Trigonal Nb4Ga2BC from first principles

This crystal was modelled from Nb2GaC (P63/mmc) by replacing 50% of the C by B in an ordered pattern, then rearranging the B and C atoms into a pattern of space group P312.

VASP relaxed the cell in r2SCAN, with PBE PAW potentials (B, C, Ga_d, Nb_sv), a 520 eV cutoff, Gaussian smearing of 0.1 eV. A copy was also relaxed with the machine-learned potential PET-OMAD-S.

Computing times, on virtual CPUs of a shared Intel Xeon server
Method | k-points | One run
r2SCAN (VASP) | 7×7×2 | not given
r2SCAN (GPAW) | 7×7×2 | 4.4 min on 8 CPUs
MS0 (VASP) | 7×7×2 | not given
PET-OMAD-S | n/a | under 1 s on 1 CPU
One run is the wall time to compute the 24-atom cell from scratch, at fixed geometry with those k-points, plus any analysis of its bands, orbitals and charges, which differs between methods.

The formation energy's elemental references include diamond-cubic C. The density of states is a broadened average over interpolated bands, and can be 20% or more from the value at the Fermi level itself. The k-mesh alone can make changes of about 3% in the density of states, so its trend here is hardly resolved.

Trigonal, P312 (No. 149), with a = 5.482 Å, c = 13.608 Å
B 1a (0, 0, 0), 1c (1/3, 2/3, 0), 1b (0, 0, 1/2)
C 1e (2/3, 1/3, 0), 1d (1/3, 2/3, 1/2), 1f (2/3, 1/3, 1/2)
Ga 6l (0.0029, 0.3297, 0.2508)
Nb 6l (0.3388, 0.0001, 0.5904), 6l (0.6665, 0.0059, 0.0920)

Formation energy (eV/atom): r2SCAN gives −0.604, PET-OMAD-S gives −0.561
Volume per atom (Å³): r2SCAN gives 14.75, PET-OMAD-S gives 14.52
Bulk modulus (GPa): PET-OMAD-S gives 161
Density of states within 0.4 eV of E_F (states/eV per atom): r2SCAN gives 0.36

It has no band gap in r2SCAN, and the states at the Fermi level are mainly Nb d.

At 0 K, PET-OMAD-S finds no imaginary vibration at the zone centre.